Relaxed structures: CoRu5Sn6

Biaxial strain was applied to CoRu5Sn6 in the (001) plane. Positive strain is tensile. Indices refer to the conventional cell of the ordered crystal (C2/m). The atoms and the rest of the lattice relaxed, so that the only stress is the imposed one.

CoRu5Sn6 (C2/m), spin-polarized, relaxed in PBEsol:
{"group": "C2/m", "cell": {"a": 10.87, "b": 8.63, "c": 5.443, "beta": 117.27}, "sites": [["Co", "2c", 0, 0, 0.5], ["Ru", "2a", 0, 0, 0], ["Ru", "2b", 0, 0.5, 0], ["Ru", "2d", 0, 0.5, 0.5], ["Ru", "4i", 0.2457, 0, 0.5203], ["Sn", "4i", 0.2489, 0.5, 0.9847], ["Sn", "8j", 0.0845, 0.2484, 0.3313]]}

CoRu5Sn6 (C2/m), spin-polarized, relaxed in HSE06 (doubtful):
{"group": "C2/m", "cell": {"a": 11.015, "b": 8.752, "c": 5.417, "beta": 117.68}, "sites": [["Co", "2c", 0, 0, 0.5], ["Ru", "2a", 0, 0, 0], ["Ru", "2b", 0, 0.5, 0], ["Ru", "2d", 0, 0.5, 0.5], ["Ru", "4i", 0.2439, 0, 0.5179], ["Sn", "4i", 0.2472, 0.5, 0.9794], ["Sn", "8j", 0.0879, 0.2516, 0.3319]]}

CoRu5Sn6 (C2/m), -2.4% biaxial strain in the (001) plane, spin-polarized, relaxed in PBEsol:
{"group": "C2/m", "cell": {"a": 10.609, "b": 8.424, "c": 5.585, "beta": 116.65}, "sites": [["Co", "2c", 0, 0, 0.5], ["Ru", "2a", 0, 0, 0], ["Ru", "2b", 0, 0.5, 0], ["Ru", "2d", 0, 0.5, 0.5], ["Ru", "4i", 0.2458, 0, 0.5188], ["Sn", "4i", 0.2474, 0.5, 0.9851], ["Sn", "8j", 0.0808, 0.2484, 0.3229]]}

CoRu5Sn6 (C2/m), -2.4% biaxial strain in the (001) plane, spin-polarized, relaxed in r2SCAN (doubtful):
{"group": "C2/m", "cell": {"a": 10.674, "b": 8.572, "c": 5.535, "beta": 115.75}, "sites": [["Co", "2c", 0, 0, 0.5], ["Ru", "2a", 0, 0, 0], ["Ru", "2b", 0, 0.5, 0], ["Ru", "2d", 0, 0.5, 0.5], ["Ru", "4i", 0.2427, 0, 0.521], ["Sn", "4i", 0.2467, 0.5, 0.9804], ["Sn", "8j", 0.0844, 0.2508, 0.3224]]}

CoRu5Sn6 (C2/m), -2.4% biaxial strain in the (001) plane, spin-polarized, relaxed in HSE06 (doubtful):
{"group": "C2/m", "cell": {"a": 10.755, "b": 8.542, "c": 5.546, "beta": 117.4}, "sites": [["Co", "2c", 0, 0, 0.5], ["Ru", "2a", 0, 0, 0], ["Ru", "2b", 0, 0.5, 0], ["Ru", "2d", 0, 0.5, 0.5], ["Ru", "4i", 0.242, 0, 0.5231], ["Sn", "4i", 0.2452, 0.5, 0.9747], ["Sn", "8j", 0.0842, 0.2532, 0.3252]]}

CoRu5Sn6 (C2/m), -1.2% biaxial strain in the (001) plane, spin-polarized, relaxed in PBEsol:
{"group": "C2/m", "cell": {"a": 10.74, "b": 8.527, "c": 5.52, "beta": 117.12}, "sites": [["Co", "2c", 0, 0, 0.5], ["Ru", "2a", 0, 0, 0], ["Ru", "2b", 0, 0.5, 0], ["Ru", "2d", 0, 0.5, 0.5], ["Ru", "4i", 0.2455, 0, 0.5235], ["Sn", "4i", 0.2475, 0.5, 0.9817], ["Sn", "8j", 0.0824, 0.2486, 0.3271]]}

CoRu5Sn6 (C2/m), -1.2% biaxial strain in the (001) plane, spin-polarized, relaxed in r2SCAN (doubtful):
{"group": "C2/m", "cell": {"a": 10.806, "b": 8.677, "c": 5.455, "beta": 115.88}, "sites": [["Co", "2c", 0, 0, 0.5], ["Ru", "2a", 0, 0, 0], ["Ru", "2b", 0, 0.5, 0], ["Ru", "2d", 0, 0.5, 0.5], ["Ru", "4i", 0.2419, 0, 0.5227], ["Sn", "4i", 0.2473, 0.5, 0.9783], ["Sn", "8j", 0.087, 0.2513, 0.326]]}

CoRu5Sn6 (C2/m), -1.2% biaxial strain in the (001) plane, spin-polarized, relaxed in HSE06 (doubtful):
{"group": "C2/m", "cell": {"a": 10.887, "b": 8.647, "c": 5.405, "beta": 116.25}, "sites": [["Co", "2c", 0, 0, 0.5], ["Ru", "2a", 0, 0, 0], ["Ru", "2b", 0, 0.5, 0], ["Ru", "2d", 0, 0.5, 0.5], ["Ru", "4i", 0.2415, 0, 0.5235], ["Sn", "4i", 0.247, 0.5, 0.975], ["Sn", "8j", 0.0893, 0.2524, 0.3273]]}

CoRu5Sn6 (C2/m), +1.2% biaxial strain in the (001) plane, spin-polarized, relaxed in PBEsol:
{"group": "C2/m", "cell": {"a": 11.0, "b": 8.734, "c": 5.376, "beta": 117.54}, "sites": [["Co", "2c", 0, 0, 0.5], ["Ru", "2a", 0, 0, 0], ["Ru", "2b", 0, 0.5, 0], ["Ru", "2d", 0, 0.5, 0.5], ["Ru", "4i", 0.2462, 0, 0.5174], ["Sn", "4i", 0.2499, 0.5, 0.9873], ["Sn", "8j", 0.0862, 0.2484, 0.3353]]}

CoRu5Sn6 (C2/m), +1.2% biaxial strain in the (001) plane, spin-polarized, relaxed in r2SCAN (doubtful):
{"group": "C2/m", "cell": {"a": 11.068, "b": 8.888, "c": 5.395, "beta": 117.24}, "sites": [["Co", "2c", 0, 0, 0.5], ["Ru", "2a", 0, 0, 0], ["Ru", "2b", 0, 0.5, 0], ["Ru", "2d", 0, 0.5, 0.5], ["Ru", "4i", 0.2412, 0, 0.5252], ["Sn", "4i", 0.2477, 0.5, 0.9748], ["Sn", "8j", 0.0887, 0.2526, 0.332]]}

CoRu5Sn6 (C2/m), +2.4% biaxial strain in the (001) plane, spin-polarized, relaxed in PBEsol:
{"group": "C2/m", "cell": {"a": 11.131, "b": 8.838, "c": 5.316, "beta": 117.83}, "sites": [["Co", "2c", 0, 0, 0.5], ["Ru", "2a", 0, 0, 0], ["Ru", "2b", 0, 0.5, 0], ["Ru", "2d", 0, 0.5, 0.5], ["Ru", "4i", 0.2466, 0, 0.5145], ["Sn", "4i", 0.2493, 0, 0.0103], ["Sn", "8j", 0.0879, 0.2486, 0.3388]]}

CoRu5Sn6 (C2/m), +2.4% biaxial strain in the (001) plane, spin-polarized, relaxed in r2SCAN (doubtful):
{"group": "C2/m", "cell": {"a": 11.127, "b": 8.993, "c": 5.424, "beta": 118.76}, "sites": [["Co", "2b", 0, 0.5, 0], ["Ru", "2a", 0, 0, 0], ["Ru", "2c", 0, 0, 0.5], ["Ru", "2d", 0, 0.5, 0.5], ["Ru", "4i", 0.2441, 0.5, 0.4467], ["Sn", "4i", 0.2495, 0.5, 0.9672], ["Sn", "8j", 0.0876, 0.2484, 0.3363]]}

CoRu5Sn6 (C2/m), +2.4% biaxial strain in the (001) plane, spin-polarized, relaxed in HSE06 (doubtful):
{"group": "C2/m", "cell": {"a": 11.259, "b": 8.963, "c": 5.359, "beta": 118.28}, "sites": [["Co", "2b", 0, 0.5, 0], ["Ru", "2a", 0, 0, 0], ["Ru", "2c", 0, 0, 0.5], ["Ru", "2d", 0, 0.5, 0.5], ["Ru", "4i", 0.2404, 0.5, 0.46], ["Sn", "4i", 0.2462, 0, 0.0185], ["Sn", "8j", 0.091, 0.2453, 0.3465]]}

CoRu5Sn6 (C2/m), +2.4% biaxial strain in the (001) plane, other dimensions held, spin-polarized, relaxed in PBEsol:
{"group": "C2/m", "cell": {"a": 11.131, "b": 8.838, "c": 5.471, "beta": 117.82}, "sites": [["Co", "2c", 0, 0, 0.5], ["Ru", "2a", 0, 0, 0], ["Ru", "2b", 0, 0.5, 0], ["Ru", "2d", 0, 0.5, 0.5], ["Ru", "4i", 0.245, 0, 0.5195], ["Sn", "4i", 0.249, 0.5, 0.9846], ["Sn", "8j", 0.0859, 0.2492, 0.3341]]}

CoRu5Sn6 (C2/m), +2.4% biaxial strain in the (001) plane, other dimensions held, spin-polarized, relaxed in r2SCAN (doubtful):
{"group": "C2/m", "cell": {"a": 11.2, "b": 8.993, "c": 5.446, "beta": 117.07}, "sites": [["Co", "2c", 0, 0, 0.5], ["Ru", "2a", 0, 0, 0], ["Ru", "2b", 0, 0.5, 0], ["Ru", "2d", 0, 0.5, 0.5], ["Ru", "4i", 0.2406, 0, 0.5248], ["Sn", "4i", 0.2474, 0.5, 0.9744], ["Sn", "8j", 0.0892, 0.2532, 0.3316]]}
